Relaxed structures: ScTaC2

Biaxial strain was applied to ScTaC2 in the (0001) plane. Positive strain is tensile. Indices refer to the conventional cell of the ordered crystal (R-3m). On the cubic axes of the simpler crystal in which Sc and Ta aren't told apart, (0001) is of the type {111}. The atoms and the rest of the lattice relaxed, so that the only stress is the imposed one.

ScTaC2 (R-3m), -0.8% biaxial strain in the (0001) plane, relaxed in PBEsol:
{"group": "R-3m", "cell": {"a": 3.144, "c": 15.841}, "sites": [["C", "6c", 0, 0, 0.2454], ["Sc", "3a", 0, 0, 0], ["Ta", "3b", 0, 0, 0.5]]}

ScTaC2 (R-3m), +0.8% biaxial strain in the (0001) plane, relaxed in PBEsol:
{"group": "R-3m", "cell": {"a": 3.195, "c": 15.695}, "sites": [["C", "6c", 0, 0, 0.2451], ["Sc", "3a", 0, 0, 0], ["Ta", "3b", 0, 0, 0.5]]}

ScTaC2 (R-3m), +1.6% biaxial strain in the (0001) plane, relaxed in PBEsol:
{"group": "R-3m", "cell": {"a": 3.221, "c": 15.622}, "sites": [["C", "6c", 0, 0, 0.245], ["Sc", "3a", 0, 0, 0], ["Ta", "3b", 0, 0, 0.5]]}

ScTaC2 (R-3m), +1.6% biaxial strain in the (0001) plane, other dimensions held, relaxed in PBEsol:
{"group": "R-3m", "cell": {"a": 3.221, "c": 15.768}, "sites": [["C", "6c", 0, 0, 0.2448], ["Sc", "3a", 0, 0, 0], ["Ta", "3b", 0, 0, 0.5]]}
